Relaxed structures: In4Ga3AlN8

In In4Ga3AlN8, one In atom in 8 (site 3 of 3) was replaced by Si or Pb. All runs used one cell of 32 atoms, in which the atoms and the lattice relaxed.

Si substituting for In (site 3 of 3) in In4Ga3AlN8 (Cmm2), 1 in 8, relaxed in r2SCAN:
32
Lattice="0 -6.6165 0 -6.6235 0 0 3.3118 3.3082 -9.4125" pbc="T T T"
N -3.312 -1.567 -8.398
N -3.312 1.567 -8.398
N 0 -1.814 -8.301
N 0 1.814 -8.301
In -1.696 -1.687 -7.006
In 1.696 -1.687 -7.006
In -1.696 1.687 -7.006
In 1.696 1.687 -7.006
N -1.807 0 -5.702
N 1.807 0 -5.702
N -1.764 -3.308 -5.486
N 1.764 -3.308 -5.486
Si -3.312 -3.308 -4.567
Al -3.312 0 -4.617
In 0 0 -4.594
Al 0 -3.308 -4.515
N -3.312 -4.847 -3.606
N -3.312 -1.769 -3.606
N 0 -4.835 -3.436
N 0 -1.781 -3.436
Ga -4.953 -4.914 -2.41
Ga -1.67 -4.914 -2.41
Ga -4.953 -1.702 -2.41
Ga -1.67 -1.702 -2.41
N -4.833 0 -1.421
N -1.791 0 -1.421
N -5.031 -3.308 -1.301
N -1.593 -3.308 -1.301
In 0 0 -0.205
Ga 0 -3.308 -0.138
Ga -3.312 0 -0.15
In -3.312 -3.308 -0.027

Si substituting for In (site 3 of 3) in In4Ga3AlN8 (Cmm2), 1 in 8, relaxed in PBEsol:
32
Lattice="0 -6.612 0 -6.621 0 0 3.3105 3.306 -9.3942" pbc="T T T"
N -3.31 -1.569 -8.38
N -3.31 1.569 -8.38
N 0 -1.812 -8.28
N 0 1.812 -8.28
In -1.696 -1.686 -6.993
In 1.696 -1.686 -6.993
In -1.696 1.686 -6.993
In 1.696 1.686 -6.993
N -1.803 0 -5.696
N 1.803 0 -5.696
N -1.762 -3.306 -5.482
N 1.762 -3.306 -5.482
Si -3.31 -3.306 -4.562
Al -3.31 0 -4.604
In 0 0 -4.589
Al 0 -3.306 -4.516
N -3.31 -4.846 -3.599
N -3.31 -1.766 -3.599
N 0 -4.835 -3.429
N 0 -1.777 -3.429
Ga -4.951 -4.912 -2.404
Ga -1.67 -4.912 -2.404
Ga -4.951 -1.7 -2.404
Ga -1.67 -1.7 -2.404
N -4.83 0 -1.415
N -1.791 0 -1.415
N -5.027 -3.306 -1.294
N -1.594 -3.306 -1.294
In 0 0 -0.205
Ga 0 -3.306 -0.135
Ga -3.31 0 -0.146
In -3.31 -3.306 -0.023

Pb substituting for In (site 3 of 3) in In4Ga3AlN8 (Cmm2), 1 in 8, relaxed in r2SCAN:
32
Lattice="0 -6.6991 0 -6.738 0 0 3.369 3.3495 -9.5088" pbc="T T T"
N 0 -1.777 -8.473
N -3.369 -1.556 -8.45
N -3.369 1.556 -8.45
N 0 1.777 -8.473
In -1.674 -1.658 -7.134
In 1.674 -1.658 -7.134
In -1.674 1.658 -7.134
In 1.674 1.658 -7.134
N -1.447 -3.35 -5.81
N 1.447 -3.35 -5.81
N -1.838 0 -5.756
N 1.838 0 -5.756
Pb -3.369 -3.35 -4.681
Al 0 -3.35 -4.587
Al -3.369 0 -4.623
In 0 0 -4.637
N 0 -4.904 -3.459
N 0 -1.795 -3.459
N -3.369 -5.184 -3.422
N -3.369 -1.515 -3.422
Ga -5.072 -5.032 -2.374
Ga -1.666 -5.032 -2.374
Ga -5.072 -1.667 -2.374
Ga -1.666 -1.667 -2.374
N -5.147 -3.35 -1.332
N -1.591 -3.35 -1.332
N -4.973 0 -1.314
N -1.765 0 -1.314
In -3.369 -3.35 -0.145
Ga 0 -3.35 -0.143
Ga -3.369 0 -0.143
In 0 0 -0.102

Pb substituting for In (site 3 of 3) in In4Ga3AlN8 (Cmm2), 1 in 8, relaxed in PBEsol:
32
Lattice="0 -6.6918 0 -6.7264 0 0 3.3632 3.3459 -9.5028" pbc="T T T"
N 0 -1.775 -8.465
N 0 1.775 -8.465
N -3.363 -1.555 -8.445
N -3.363 1.555 -8.445
In -1.672 -1.656 -7.131
In 1.672 -1.656 -7.131
In -1.672 1.656 -7.131
In 1.672 1.656 -7.131
N -1.454 -3.346 -5.808
N 1.454 -3.346 -5.808
N -1.831 0 -5.758
N 1.831 0 -5.758
Pb -3.363 -3.346 -4.676
Al 0 -3.346 -4.584
Al -3.363 0 -4.625
In 0 0 -4.638
N 0 -4.902 -3.456
N 0 -1.79 -3.456
N -3.363 -5.175 -3.421
N -3.363 -1.517 -3.421
Ga -5.063 -5.026 -2.371
Ga -1.663 -5.026 -2.371
Ga -5.063 -1.666 -2.371
Ga -1.663 -1.666 -2.371
N -5.137 -3.346 -1.33
N -1.589 -3.346 -1.33
N -4.964 0 -1.312
N -1.762 0 -1.312
In -3.363 -3.346 -0.14
Ga 0 -3.346 -0.141
Ga -3.363 0 -0.139
In 0 0 -0.099
